Bi4SeTe5 (Imm2)

Bi4SeTe5 was modelled from Sb4SeTe5 (Imm2; itself made from Sb2Te3 by substitution) by replacing Sb by Bi.

Method
We optimised the atoms and lattice with plane-wave PBEsol in VASP, keeping the symmetry. We then ran the hybrid HSE06 (VASP) on the result. For comparison we relaxed it with the machine-learned potential SevenNet-l3i5 and r2SCAN (VASP).

Computing times, on virtual CPUs of a shared Intel Xeon server
Method | k-points | One run
PBEsol (VASP) | 7×7×7 | 3 min on 4 CPUs
r2SCAN (VASP) | 7×7×7 | 3 min on 12 CPUs
MN12-L (VASP) | 7×7×7 | 16 min on 16 CPUs
HSE06 (VASP) | 8×8×8 | 3.7 h on 16 CPUs
SevenNet-l3i5 | n/a | under 1 s on 1 CPU
One run is the wall time to compute the 10-atom cell from scratch, at fixed geometry with those k-points, plus any analysis of its bands, orbitals and charges, which differs between methods. HSE06 (VASP) takes its exact exchange from every second k-point along each axis.

A machine-learned potential finds that this structure, once disturbed, distorts and gains at least 96 meV per atom. HSE06 tends to make a metal's bands too wide and its moments too large, so a GGA is often nearer to measurement. The density of states is a broadened average over interpolated bands, and can be 20% or more from the value at the Fermi level itself.

Properties
Property | Method and value
Formation energy (eV/atom) | PBEsol gives −0.088, SevenNet-l3i5 gives −0.110, r2SCAN gives −0.069
Volume per atom (Å³) | PBEsol gives 31.54, SevenNet-l3i5 gives 33.51, r2SCAN gives 33.20
Density of states at E_F (states/eV per atom) | PBEsol gives 0.64, HSE06 gives 0.53, r2SCAN gives 0.59

It has no band gap in PBEsol, and the states at the Fermi level are mainly Bi p and Te p. It has none in HSE06 either.

Stability
At 0 K, SevenNet-l3i5 finds a vibration that is very soft or unstable.

Structure
data_Bi4SeTe5
_symmetry_space_group_name_H-M 'Imm2'
_symmetry_Int_Tables_number 44
_cell_length_a 4.215
_cell_length_b 6.295
_cell_length_c 23.773
_cell_angle_alpha 90
_cell_angle_beta 90
_cell_angle_gamma 90
loop_
_atom_site_label
_atom_site_fract_x
_atom_site_fract_y
_atom_site_fract_z
Se1 0 0 0.6951
Bi1 0 0.5 0.1066
Bi2 0.5 0 0.4025
Bi3 0 0.5 0.2961
Bi4 0.5 0 0.197
Te1 0 0 0.8902
Te2 0 0 0.1031
Te3 0 0 0.3054
Te4 0 0 0.5057
Te5 0 0.5 0.4985